Relaxed structures from a DFT study of interstitial Ni in AlF3 (R-3c)

They can include metastable forms and reference structures, such as a clean host or a free molecule. Learned potentials proposed many of the starting structures, and made any amorphous part.

A periodic cell (Al16F48Ni, charge +3, net moment 3 μB), relaxed in DD-RSH-CAM:
65
Lattice="-4.884 -8.4593 0 -9.768 0 0 -4.884 -2.8198 -8.323" pbc="T T T"
F -8.982 -7.126 -7.357
F -11.459 -5.585 -7.354
F -8.884 -4.216 -7.356
F -14.256 -9.875 -7.281
F -9.491 -9.819 -7.308
F -16.081 -8.104 -7.284
F -13.635 -7.406 -7.283
F -13.531 -3.799 -7.313
F -6.296 -3.312 -7.312
F -11.265 -8.074 -7.139
F -6.921 -5.719 -7.137
F -11.135 -3.134 -7.138
Al -14.657 -8.461 -6.268
Al -9.785 -8.442 -6.242
Al -7.34 -4.251 -6.241
Al -12.194 -4.233 -6.244
F -8.294 -8.829 -5.366
F -13.275 -5.329 -5.368
F -7.747 -2.765 -5.371
F -15.675 -9.508 -5.244
F -13.24 -8.818 -5.243
F -15.058 -7.056 -5.244
F -10.082 -7.092 -5.155
F -8.361 -5.18 -5.152
F -10.878 -4.647 -5.153
F -10.635 -9.707 -5.118
F -5.816 -4.354 -5.119
F -12.874 -2.862 -5.121
Al -12.365 -9.859 -4.171
Al -17.012 -9.741 -4.168
Al -14.592 -5.78 -4.169
Ni -4.888 -2.822 -4.178
Al -9.774 -5.641 -4.104
F -4.345 -4.294 -3.306
F -6.434 -2.558 -3.308
F -3.885 -1.616 -3.306
F -6.943 -8.386 -3.164
F -13.565 -6.718 -3.167
F -8.808 -1.822 -3.17
F -11.883 -8.529 -3.126
F -8.691 -6.617 -3.11
F -11.158 -6.092 -3.109
F -6.219 -6.024 -3.126
F -9.472 -4.218 -3.107
F -11.218 -2.371 -3.129
Al -12.223 -7.054 -2.087
Al -7.326 -7.055 -2.084
Al -9.77 -2.812 -2.087
F -8.432 -8.097 -1.04
F -13.282 -7.995 -1.04
F -5.98 -7.499 -1.037
F -10.873 -7.415 -1.022
F -7.689 -5.704 -1.024
F -12.571 -5.573 -1.042
F -10.758 -3.799 -1.022
F -8.315 -3.249 -1.04
F -10.059 -1.421 -1.046
F -5.867 -3.956 -0.855
F -3.414 -3.101 -0.856
F -5.384 -1.406 -0.855
Al -14.657 -8.46 -0.039
Al -9.843 -8.345 -0.023
Al -7.397 -4.346 -0.022
Al -12.079 -4.231 -0.024
Al -4.887 -2.822 -0.009

A periodic cell (Al16F48Ni), relaxed in DD-RSH-CAM:
65
Lattice="-4.884 -8.4593 0 -9.768 0 0 -4.884 -2.8198 -8.323" pbc="T T T"
Al -12.216 -7.062 -8.293
F -7.02 -5.622 -7.351
F -14.373 -9.852 -7.304
F -9.486 -9.853 -7.32
F -15.999 -7.981 -7.292
F -11.114 -7.983 -7.273
F -8.67 -7.51 -7.272
F -11.91 -5.618 -7.302
F -8.686 -3.753 -7.296
F -13.556 -3.732 -7.298
F -11.118 -3.258 -7.266
F -6.246 -3.269 -7.285
F -13.565 -7.458 -7.205
Al -9.767 -8.473 -6.255
Al -12.195 -4.213 -6.251
Al -7.333 -4.246 -6.274
Al -14.653 -8.459 -6.242
F -8.489 -5.273 -5.378
F -5.954 -4.729 -5.258
F -15.741 -9.408 -5.217
F -10.855 -9.445 -5.239
F -13.301 -8.949 -5.2
F -8.418 -8.93 -5.206
F -14.934 -7.066 -5.174
F -10.133 -7.081 -5.237
F -13.278 -5.18 -5.246
F -10.852 -4.701 -5.185
F -12.481 -2.821 -5.181
F -7.622 -2.848 -5.204
Al -7.323 -9.85 -4.156
Al -9.764 -5.724 -4.188
Al -14.606 -5.628 -4.2
Al -7.317 -1.415 -4.175
F -11.922 -8.438 -3.158
F -4.578 -4.2 -3.165
F -7.009 -8.42 -3.145
F -8.913 -6.92 -3.141
F -13.543 -6.565 -3.15
F -6.17 -6.054 -3.095
F -11.151 -6.04 -3.119
Ni -7.548 -4.731 -3.098
F -9.427 -4.215 -3.148
F -11.104 -2.34 -3.129
F -6.209 -2.308 -3.127
F -8.664 -1.872 -3.098
F -3.775 -1.851 -3.087
Al -12.203 -7.044 -2.097
Al -7.428 -7.037 -2.079
Al -9.771 -2.8 -2.066
Al -4.882 -2.818 -2.078
F -13.314 -7.991 -1.085
F -5.997 -7.525 -1.075
F -10.862 -3.787 -1.089
F -8.412 -8.072 -1.042
F -10.858 -7.522 -1.049
F -12.497 -5.652 -1.035
F -5.969 -3.8 -1.044
F -8.438 -3.304 -1.003
F -3.533 -3.302 -1.047
F -10.056 -1.414 -1.027
F -5.19 -1.436 -1.014
F -7.668 -5.774 -0.8
Al -4.898 -8.441 -0.022
Al -12.208 -4.238 -0.011
Al -4.892 -0.002 -0.004

A periodic cell (Al16F48Ni, charge -1, net moment 1 μB), relaxed in DD-RSH-CAM:
65
Lattice="-4.884 -8.4593 0 -9.768 0 0 -4.884 -2.8198 -8.323" pbc="T T T"
F -11.011 -8.051 -7.353
F -11.118 -3.339 -7.351
F -6.249 -3.307 -7.41
F -14.349 -9.939 -7.293
F -15.914 -8.026 -7.321
F -13.455 -7.613 -7.265
F -8.581 -7.619 -7.27
F -11.885 -5.711 -7.267
F -7.041 -5.69 -7.292
F -13.562 -3.876 -7.27
F -8.672 -3.823 -7.292
F -9.395 -9.969 -7.25
Al -14.573 -8.515 -6.259
Al -9.711 -8.526 -6.261
Al -12.179 -4.29 -6.259
Al -7.269 -4.236 -6.308
F -5.831 -4.63 -5.41
F -10.849 -9.413 -5.279
F -14.769 -7.083 -5.295
F -10.034 -7.073 -5.294
F -10.797 -4.716 -5.267
F -12.428 -2.849 -5.251
F -7.547 -2.817 -5.309
F -15.712 -9.409 -5.234
F -13.263 -9.017 -5.198
F -8.405 -5.179 -5.22
F -8.396 -8.975 -5.15
F -13.198 -5.225 -5.147
Al -9.838 -5.716 -4.18
Al -12.138 -1.469 -4.16
Al -7.264 -1.497 -4.165
Al -14.583 -5.741 -4.11
Ni -6.984 -5.568 -3.642
F -11.917 -8.497 -3.152
F -11.25 -6.158 -3.23
F -11.007 -2.402 -3.186
F -5.964 -2.14 -3.197
F -6.994 -8.596 -3.055
F -8.893 -6.717 -3.12
F -9.678 -4.345 -3.107
F -4.475 -4.258 -3.125
F -3.63 -1.989 -3.071
F -8.632 -1.881 -3.118
F -13.569 -6.706 -3.044
F -7.379 -3.902 -3.032
Al -12.168 -7.127 -2.085
Al -7.168 -7.121 -2.06
Al -9.669 -2.897 -2.111
Al -4.822 -2.88 -2.101
F -10.754 -7.554 -1.105
F -9.978 -1.448 -1.085
F -13.162 -8.093 -0.983
F -8.301 -8.058 -1.017
F -5.813 -7.535 -1.017
F -12.408 -5.713 -1.036
F -10.83 -3.766 -1.047
F -5.906 -3.758 -1.014
F -3.497 -3.368 -1.008
F -5.068 -1.457 -1.045
F -7.596 -5.743 -0.943
F -8.438 -3.321 -0.92
Al -12.147 -4.285 -0.013
Al -7.266 -4.292 -0.031
Al -9.688 -0.078 -0.009
Al -4.826 -0.048 -0.035

A periodic cell (Al16F48Ni, charge -2), relaxed in DD-RSH-CAM:
65
Lattice="-4.884 -8.4593 0 -9.768 0 0 -4.884 -2.8198 -8.323" pbc="T T T"
Al -12.16 -7.105 -8.317
F -15.846 -8.075 -7.374
F -10.97 -8.037 -7.394
F -8.654 -3.881 -7.353
F -6.273 -3.359 -7.438
F -14.274 -9.94 -7.304
F -8.521 -7.736 -7.259
F -7.019 -5.767 -7.26
F -11.839 -5.696 -7.276
F -13.54 -3.866 -7.302
F -11.076 -3.342 -7.297
F -9.45 -10.013 -7.249
F -13.427 -7.535 -7.146
Al -7.272 -4.295 -6.306
Al -9.731 -8.581 -6.248
Al -14.546 -8.53 -6.229
Al -12.197 -4.313 -6.228
F -5.81 -4.617 -5.451
F -7.57 -2.808 -5.42
F -15.719 -9.497 -5.309
F -10.904 -9.406 -5.275
F -9.997 -7.089 -5.345
F -13.255 -9.031 -5.176
F -14.909 -7.139 -5.233
F -13.261 -5.277 -5.192
F -8.414 -5.177 -5.231
F -10.82 -4.753 -5.207
F -12.475 -2.883 -5.215
F -8.419 -9.042 -5.13
Al -9.758 -5.775 -4.189
Al -12.105 -1.482 -4.16
Al -4.976 -5.737 -4.066
Al -7.338 -1.658 -4.06
F -11.19 -6.279 -3.258
F -5.774 -2.221 -3.325
F -6.865 -8.533 -3.178
F -8.832 -6.851 -3.186
F -7.701 -3.282 -3.162
F -11.005 -2.505 -3.242
F -11.867 -8.632 -3.064
F -13.556 -6.75 -3.119
Ni -6.812 -5.071 -3.124
F -4.255 -4.215 -3.099
F -8.911 -1.517 -3.108
F -9.646 -4.462 -3.028
F -3.508 -1.897 -2.936
Al -7.16 -7.013 -2.227
Al -9.614 -2.878 -2.173
Al -12.182 -7.175 -2.124
Al -4.726 -2.874 -2.096
F -8.309 -8.051 -1.098
F -10.788 -7.56 -1.065
F -12.403 -5.721 -1.096
F -10.842 -3.762 -1.08
F -5.971 -3.713 -1.091
F -10.029 -1.498 -1.052
F -5.099 -1.452 -1.069
F -13.212 -8.083 -1
F -5.874 -7.557 -1.05
F -7.732 -5.705 -0.856
F -3.528 -3.377 -0.899
F -8.45 -3.311 -0.897
Al -4.79 -0.042 -0.056
Al -12.112 -4.334 -0.019
Al -9.741 -0.097 -0.04

A periodic cell (Al16F48Ni, charge +2, atomic moments summing to 2 μB), relaxed in r2SCAN:
65
Lattice="-4.884 -8.4593 0 -9.768 0 0 -4.884 -2.8198 -8.323" pbc="T T T"
Al -12.21 -7.049 -8.301
F -14.21 -9.893 -7.263
F -9.322 -9.863 -7.295
F -16.092 -8.146 -7.296
F -11.198 -8.135 -7.295
F -13.655 -7.384 -7.295
F -8.75 -7.361 -7.265
F -6.846 -5.66 -7.296
F -11.778 -5.627 -7.299
F -13.674 -3.893 -7.261
F -8.806 -3.931 -7.299
F -11.218 -3.137 -7.293
F -6.331 -3.097 -7.299
Al -7.327 -4.229 -6.435
Al -14.671 -8.46 -6.265
Al -9.759 -8.475 -6.265
Al -12.202 -4.212 -6.266
F -10.795 -9.557 -5.206
F -15.656 -9.512 -5.194
F -13.229 -8.755 -5.213
F -8.355 -8.802 -5.194
F -10.225 -7.078 -5.213
F -15.09 -7.018 -5.211
F -13.18 -5.317 -5.218
F -8.289 -5.282 -5.156
F -10.745 -4.572 -5.212
F -5.935 -4.536 -5.154
F -7.755 -2.87 -5.154
F -12.621 -2.835 -5.192
Al -17.094 -9.869 -4.175
Al -12.223 -9.735 -4.171
Al -14.53 -5.696 -4.172
Al -9.879 -5.717 -4.173
Ni -7.327 -4.23 -3.698
F -11.738 -8.437 -3.098
F -6.917 -8.441 -3.128
F -13.648 -6.767 -3.1
F -8.764 -6.683 -3.127
F -11.25 -5.946 -3.104
F -6.352 -5.896 -3.121
F -9.258 -4.239 -3.123
F -4.481 -4.247 -3.128
F -6.37 -2.554 -3.122
F -11.18 -2.48 -3.126
F -8.736 -1.758 -3.129
F -3.883 -1.77 -3.125
Al -7.354 -7.108 -2.031
Al -12.211 -7.049 -2.034
Al -9.806 -2.766 -2.03
Al -4.819 -2.814 -2.029
F -5.876 -7.372 -1.064
F -7.749 -5.632 -1.071
F -10.768 -3.913 -1.058
F -5.896 -3.893 -1.068
F -8.328 -3.162 -1.074
F -5.332 -1.402 -1.063
F -13.19 -8.157 -1.035
F -8.345 -8.158 -1.019
F -10.76 -7.344 -1.037
F -12.677 -5.644 -1.038
F -3.415 -3.145 -1.014
F -10.217 -1.385 -1.014
Al -14.623 -8.433 -0.005
Al -9.806 -8.446 -0.005
Al -12.203 -4.268 -0.004

A periodic cell (Al16F48Ni, charge -1, atomic moments summing to 0.9 μB), relaxed in r2SCAN:
65
Lattice="-4.884 -8.4593 0 -9.768 0 0 -4.884 -2.8198 -8.323" pbc="T T T"
Al -17.028 -7.109 -8.316
F -11.086 -8.167 -7.363
F -6.315 -3.191 -7.408
F -9.255 -9.956 -7.28
F -14.182 -9.927 -7.301
F -16.002 -8.179 -7.305
F -13.531 -7.458 -7.261
F -8.663 -7.474 -7.266
F -11.744 -5.691 -7.29
F -6.884 -5.699 -7.257
F -13.618 -3.963 -7.288
F -8.721 -3.929 -7.31
F -11.167 -3.2 -7.312
Al -14.565 -8.512 -6.258
Al -9.708 -8.53 -6.274
Al -12.185 -4.279 -6.261
Al -7.272 -4.233 -6.298
F -5.765 -4.476 -5.386
F -10.769 -9.551 -5.302
F -14.934 -7.09 -5.287
F -10.195 -7.092 -5.303
F -10.762 -4.616 -5.25
F -7.694 -2.811 -5.302
F -15.61 -9.564 -5.231
F -13.17 -8.874 -5.199
F -8.312 -8.858 -5.169
F -13.16 -5.342 -5.18
F -8.388 -5.276 -5.239
F -12.58 -2.851 -5.224
Al -9.856 -5.743 -4.182
Al -12.123 -1.46 -4.157
Al -7.253 -1.488 -4.173
Al -14.586 -5.708 -4.109
Ni -6.937 -5.592 -3.622
F -11.781 -8.491 -3.158
F -11.339 -6.059 -3.231
F -11.086 -2.531 -3.166
F -5.976 -2.227 -3.217
F -6.802 -8.576 -3.081
F -8.973 -6.872 -3.14
F -13.643 -6.819 -3.065
F -9.607 -4.393 -3.076
F -4.295 -4.239 -3.119
F -8.675 -1.825 -3.133
F -7.365 -3.958 -3.018
F -3.671 -1.808 -3.025
Al -12.187 -7.124 -2.086
Al -7.203 -7.103 -2.077
Al -9.677 -2.908 -2.105
Al -4.789 -2.864 -2.085
F -8.266 -8.174 -1.059
F -10.723 -7.43 -1.078
F -10.123 -1.454 -1.093
F -13.125 -8.216 -1.018
F -5.776 -7.419 -1.024
F -12.569 -5.705 -1.032
F -10.745 -3.895 -1.007
F -5.817 -3.883 -1.026
F -3.402 -3.218 -0.988
F -5.23 -1.456 -1.025
F -7.758 -5.747 -0.928
F -8.359 -3.182 -0.931
Al -7.263 -4.284 -0.042
Al -9.705 -0.072 -0.026
Al -4.831 -0.037 -0.032

A periodic cell (Al16F48Ni, charge -1, atomic moments summing to 0.9 μB), relaxed in r2SCAN:
65
Lattice="-4.884 -8.4593 0 -9.768 0 0 -4.884 -2.8198 -8.323" pbc="T T T"
Al -17.077 -7.127 -8.303
Al -12.247 -7.101 -8.276
Al -14.644 -2.914 -8.291
Al -9.734 -2.868 -8.301
F -9.323 -9.951 -7.264
F -14.184 -9.927 -7.276
F -16.07 -8.236 -7.289
F -11.172 -8.161 -7.297
F -8.747 -7.484 -7.3
F -11.786 -5.693 -7.267
F -13.611 -3.956 -7.26
F -8.723 -3.94 -7.273
F -6.29 -3.273 -7.254
F -11.177 -3.211 -7.254
F -13.635 -7.404 -7.174
F -6.907 -5.745 -7.235
Al -14.633 -8.55 -6.226
Al -9.755 -8.532 -6.249
Al -12.199 -4.296 -6.212
Al -7.302 -4.316 -6.189
F -8.384 -5.392 -5.252
F -5.797 -4.651 -5.304
F -7.72 -2.833 -5.271
F -15.63 -9.658 -5.22
F -10.782 -9.572 -5.233
F -13.215 -8.88 -5.162
F -8.304 -8.87 -5.23
F -15.111 -7.178 -5.22
F -10.178 -7.129 -5.226
F -13.198 -5.39 -5.19
F -10.772 -4.669 -5.232
F -12.616 -2.885 -5.17
Al -14.647 -5.794 -4.169
Al -9.761 -5.728 -4.152
Al -12.176 -1.457 -4.163
Al -7.297 -1.511 -4.142
F -6.832 -8.513 -3.176
F -13.544 -6.881 -3.196
F -11.217 -6.149 -3.17
F -7.499 -4.222 -3.222
F -11.767 -8.572 -3.08
F -8.815 -6.831 -3.118
F -9.738 -4.328 -3.087
F -4.226 -4.104 -3.126
F -11.214 -2.472 -3.058
F -6.105 -2.359 -3.141
F -8.731 -1.858 -3.108
F -3.794 -1.652 -3.06
Ni -6.226 -5.293 -2.54
Al -12.198 -7.145 -2.079
Al -7.298 -7.138 -2.123
Al -9.76 -2.903 -2.067
Al -4.767 -2.785 -2.074
F -8.336 -8.197 -1.067
F -12.616 -5.693 -1.067
F -13.216 -8.184 -1.015
F -10.778 -7.446 -1.004
F -10.771 -3.931 -0.966
F -5.882 -3.821 -0.987
F -8.373 -3.211 -0.963
F -3.413 -3.163 -0.964
F -10.154 -1.495 -1.016
F -5.278 -1.443 -0.996
F -5.945 -7.552 -0.93
F -7.895 -5.72 -0.85
